AgPdSn (Amm2)

AgPdSn was derived from AgInSn (Pmc21) by replacing In by Pd.

The geometry is from r2SCAN (500 eV cutoff) under symmetry constraints. Values from PBEsol follow a separate relaxation.

Computing times, on virtual CPUs of a shared Intel Xeon server
Method | k-points | One run
r2SCAN | 12×6×6 | 3.4 min on 1 CPU
PBEsol | 12×6×6 | 2.4 min on 1 CPU
r2SCAN+D3(BJ) | 12×6×6 | 2.6 min on 2 CPUs
HSE06 | 10×5×5 | 2.8 min on 4 CPUs
HISS | 10×5×5 | 2.8 min on 4 CPUs
One run is the wall time to compute the 6-atom cell from scratch, at fixed geometry with those k-points, plus any analysis of its bands, orbitals and charges, which differs between methods.

The cell's proportions changed by 71% as it relaxed. To within 0.02 Å, the relaxed crystal has the higher symmetry P-6m2. In a test of crystals so near a higher symmetry, about one in twenty had stopped over 1 meV per atom short of its minimum. The plasma energy is the unscreened one, from the bands' slopes on the Fermi surface, which was sampled on a fine grid of its own, and not on the k-mesh. It is not the plasmon's energy, which is shifted by transitions between bands. Among metals that have been measured, Drude fits to optical data mostly come within 10% of such values for simple and noble metals. They are up to about 40% lower for transition metals and their compounds, and lower still for strongly correlated ones. The mean over directions is a root mean square. The product ρλ of resistivity and mean free path follows from the Fermi surface alone, which was sampled on a fine grid of its own, and not on the k-mesh. It assumes one mean free path λ for all electrons, and gives neither ρ nor λ by itself. The smaller it is, the less resistivity a thin film's or wire's surfaces add. As a guide to real films it is rough: among metals that have been measured, fits to resistivity against thickness match it for some, and are larger for most, at times tenfold. The mean over directions is a harmonic one.

Orthorhombic, Amm2 (No. 38), with a = 3.050 Å, b = 4.578 Å, c = 7.940 Å
Ag 2a (0, 0, 0.745)
Pd 2b (1/2, 0, 0.412)
Sn 2b (1/2, 0, 0.079)

Property | Method and value
Formation energy (eV/atom) | r2SCAN gives −0.181, PBEsol gives −0.235
Volume per atom (Å³) | r2SCAN gives 18.48, PBEsol gives 17.95
Drude plasma energy (mean over directions), in eV | r2SCAN gives 6.35, PBEsol gives 6.28
Resistivity times mean free path, ρλ (mean over directions), in 10⁻¹⁶ Ω m² | r2SCAN gives 12.9, PBEsol gives 12.9

It has no band gap in r2SCAN. It has none in HSE06 or HISS either.

At 0 K, PBEsol finds an imaginary vibration in a supercell of 108 atoms, which may only come from too few k-points.